Relaxed structures: WN

The amount of Sb in WN was varied, by putting it in place of one W atom in cells of 36, 16 and 8 atoms. In each cell the atoms and the lattice relaxed.

Sb substituting for W in WN (P-6m2), 5.56% Sb, relaxed in PBEsol (VASP):
{"group": "R3m", "cell": {"a": 8.568, "c": 17.698}, "sites": [["N", "9b", 0.2165, 0.433, 0.4918], ["N", "9b", 0.2197, 0.4395, 0.6793], ["N", "9b", 0.2206, 0.1103, 0.1695], ["N", "9b", 0.2206, 0.4411, 0.0004], ["N", "9b", 0.2214, 0.1107, 0.6709], ["N", "9b", 0.2217, 0.1108, 0.4895], ["Sb", "3a", 0, 0, 0.9224], ["W", "3a", 0, 0, 0.0893], ["W", "3a", 0, 0, 0.2559], ["W", "3a", 0, 0, 0.4156], ["W", "3a", 0, 0, 0.5934], ["W", "3a", 0, 0, 0.7538], ["W", "18c", 0.0022, 0.3348, 0.0818], ["W", "18c", 0.0164, 0.339, 0.2457]]}

Sb substituting for W in WN (P-6m2), 25% Sb, relaxed in PBEsol (VASP):
8
Lattice="-2.9725 0 -2.9677 2.9725 0 -2.9677 2.9725 -5.0557 0" pbc="T T T"
W 1.527 -2.566 -4.452
Sb 0 -0.087 -4.452
N 2.973 -1.746 -3.187
N 1.486 -4.088 -2.968
N 4.459 -4.088 -2.968
N 0 -1.746 -2.748
W 2.973 -5.022 -1.484
W 1.445 -2.566 -1.484
